Relaxed structures: KO3Cl

Films of KO3Cl with (11-20) faces were cut to different thicknesses. Each has the bulk's composition, and bare surfaces. Indices refer to the conventional cell of the ordered crystal (R3m). The in-plane lattice was held at the bulk's, and all atoms relaxed.

KO3Cl (R3m), relaxed in PBE (CP2K) (doubtful: it relaxed to a cell whose proportions differ from the given one's by over 8%):
{"group": "R3m", "cell": {"a": 5.811, "c": 9.405}, "sites": [["Cl", "3a", 0, 0, 0.462], ["K", "3a", 0, 0, 0.964], ["O", "9b", 0.0492, 0.5246, 0.0677]]}

The (11-20) surface of KO3Cl (R3m), 5.7 Å film, relaxed in r2SCAN (VASP):
10
Lattice="6.473 0.1073 0 -0.755 4.2627 0 0 0 18.2645" pbc="T T F"
O 4.441 2.447 6.761
Cl 5.698 2.382 7.553
O -0.254 3.663 7.691
K 2.54 4.268 7.828
O 5.284 1.945 8.926
O 2.048 1.892 9.338
K -0.697 4.214 10.436
O 2.982 3.717 10.574
Cl 2.462 2.328 10.711
O 1.205 2.394 11.503

The (11-20) surface of KO3Cl (R3m), 5.7 Å film, relaxed in PBEsol (Quantum ESPRESSO):
10
Lattice="6.6427 -0.0203 0 -0.8593 4.2927 0 0 0 18.2645" pbc="T T F"
O 4.426 2.509 6.79
Cl 5.751 2.281 7.451
O -0.227 3.634 7.635
K 2.51 4.213 7.929
O 5.429 1.769 8.837
O 2.108 1.779 9.427
K -0.811 4.224 10.336
O 3.094 3.624 10.629
Cl 2.43 2.291 10.814
O 1.105 2.519 11.475

The (11-20) surface of KO3Cl (R3m), 5.7 Å film, relaxed in PBE (CP2K):
10
Lattice="7.1102 -0.2182 0 -1.0472 4.4715 0 0 0 18.2645" pbc="T T F"
O 4.649 2.543 6.824
Cl 6.035 2.215 7.395
O -0.305 3.745 7.605
K 2.556 4.274 7.954
O 5.783 1.614 8.801
O 2.228 1.723 9.464
K -0.999 4.383 10.311
O 3.25 3.636 10.659
Cl 2.48 2.324 10.87
O 1.094 2.652 11.44

The (11-20) surface of KO3Cl (R3m), 8.6 Å film, relaxed in r2SCAN (VASP):
15
Lattice="6.473 0.1073 0 -0.755 4.2627 0 0 0 21.1216" pbc="T T F"
O 4.338 2.516 6.762
Cl 5.613 2.42 7.531
O -0.314 3.689 7.676
K 2.435 4.314 7.787
O 5.217 1.967 8.901
O 1.918 1.947 9.365
Cl 2.76 2.255 10.561
O 2.953 3.739 10.561
K -0.707 4.256 10.561
O 1.918 1.947 11.757
O 5.217 1.967 12.22
K 2.435 4.314 13.335
O -0.314 3.689 13.446
Cl 5.613 2.42 13.591
O 4.338 2.516 14.36

The (11-20) surface of KO3Cl (R3m), 8.6 Å film, relaxed in PBE (CP2K):
15
Lattice="7.1102 -0.2182 0 -1.0472 4.4715 0 0 0 21.1216" pbc="T T F"
O 4.57 2.613 6.821
Cl 5.932 2.314 7.472
O -0.435 3.856 7.7
K 2.45 4.28 7.82
O 5.615 1.729 8.868
O 2.115 1.773 9.325
K 7.023 -0.075 10.561
Cl 2.969 2.113 10.561
O 3.162 3.643 10.561
O 2.115 1.773 11.797
O 5.615 1.729 12.254
K 2.45 4.28 13.302
O -0.435 3.856 13.422
Cl 5.932 2.314 13.649
O 4.57 2.613 14.301

The (11-20) surface of KO3Cl (R3m), 11.4 Å film, relaxed in r2SCAN (VASP):
20
Lattice="6.473 0.1073 0 -0.755 4.2627 0 0 0 23.9787" pbc="T T F"
O 4.306 2.537 6.747
Cl 5.576 2.443 7.52
O -0.356 3.713 7.675
K 3.153 0.072 7.784
O 5.175 1.984 8.888
O 1.879 1.972 9.344
K 0 0.014 10.519
Cl 2.713 2.275 10.55
O 2.909 3.757 10.556
O 1.865 1.957 11.736
O 5.101 2.01 12.243
Cl 5.949 2.329 13.428
O -0.328 3.703 13.423
K 3.237 0.068 13.459
O 5.115 2.025 14.635
O 1.938 1.931 15.091
K 6.39 0.125 16.195
O 2.88 3.767 16.304
Cl 2.339 2.389 16.459
O 1.069 2.484 17.232

The (11-20) surface of KO3Cl (R3m), 11.4 Å film, relaxed in PBEsol (Quantum ESPRESSO):
20
Lattice="6.6427 -0.0203 0 -0.8593 4.2927 0 0 0 23.9787" pbc="T T F"
O 4.274 2.575 6.815
Cl 5.6 2.363 7.489
O -0.39 3.722 7.663
K 3.197 -0.008 7.858
O 5.273 1.858 8.873
O 1.912 1.892 9.393
K 6.6 0.032 10.492
Cl 2.779 2.209 10.588
O 2.975 3.703 10.576
O 1.955 1.893 11.804
O 5.276 1.883 12.175
Cl 6.1 2.199 13.391
O -0.346 3.713 13.402
K 3.278 0.042 13.486
O 5.233 1.881 14.586
O 1.952 1.868 15.106
K 6.518 -0.018 16.12
O 2.931 3.712 16.315
Cl 2.279 2.373 16.49
O 0.953 2.585 17.164

The (11-20) surface of KO3Cl (R3m), 11.4 Å film, relaxed in PBE (CP2K):
20
Lattice="7.1102 -0.2182 0 -1.0472 4.4715 0 0 0 23.9787" pbc="T T F"
O 4.486 2.661 6.778
Cl 5.859 2.342 7.393
O -0.49 3.874 7.618
K 2.374 4.325 7.832
O 5.569 1.747 8.791
O 2.042 1.824 9.359
K 6.989 -0.108 10.43
Cl 2.911 2.181 10.587
O 3.117 3.707 10.554
O 2.072 1.865 11.834
O 5.627 1.756 12.145
Cl 6.466 2.072 13.391
O -0.438 3.817 13.425
K 3.434 0.001 13.549
O 5.597 1.715 14.62
O 2.014 1.856 15.188
K 5.929 4.216 16.147
O 3.065 3.765 16.361
Cl 2.303 2.451 16.586
O 0.931 2.771 17.2
